PbNS3 (R-3)

This crystal was modelled from SnPS3 (R-3) by replacing P by N, then replacing Sn by Pb.

Method
We optimised the atoms and lattice with plane-wave r2SCAN+rVV10 in VASP, keeping the symmetry.

Computing times, on virtual CPUs of a shared Intel Xeon server
Method | k-points | One run
r2SCAN+rVV10 (VASP) | 7×7×7 | 2.6 min on 16 CPUs
HSE06 (VASP) | 4×4×4 | 16 min on 16 CPUs
One run is the wall time to compute the 10-atom cell from scratch, at fixed geometry with those k-points, plus any analysis of its bands, orbitals and charges, which differs between methods.

A machine-learned potential finds that this structure, once disturbed, distorts and gains at least 42 meV per atom. The formation energy's elemental references include the S8 molecule.

Structure
The crystal is trigonal (R-3). Its primitive cell in POSCAR format:
PbNS3
1.0
3.0805 -6.2005 -1.7785
0 -6.2005 3.5571
-3.0805 -6.2005 -1.7785
N S Pb
2 6 2
Direct
0.5747 0.5747 0.5747
0.4253 0.4253 0.4253
0.7306 0.228 0.2904
0.2694 0.772 0.7096
0.228 0.2904 0.7306
0.772 0.7096 0.2694
0.2904 0.7306 0.228
0.7096 0.2694 0.772
0.7793 0.7793 0.7793
0.2207 0.2207 0.2207

Pb has 3 S at 2.94 Å.

Stability
In r2SCAN+rVV10 it is unstable against its elements.

Properties
Property | r2SCAN+rVV10
Formation energy (eV/atom) | 0.103
Volume per atom (Å³) | 20.38

It has no band gap in r2SCAN+rVV10.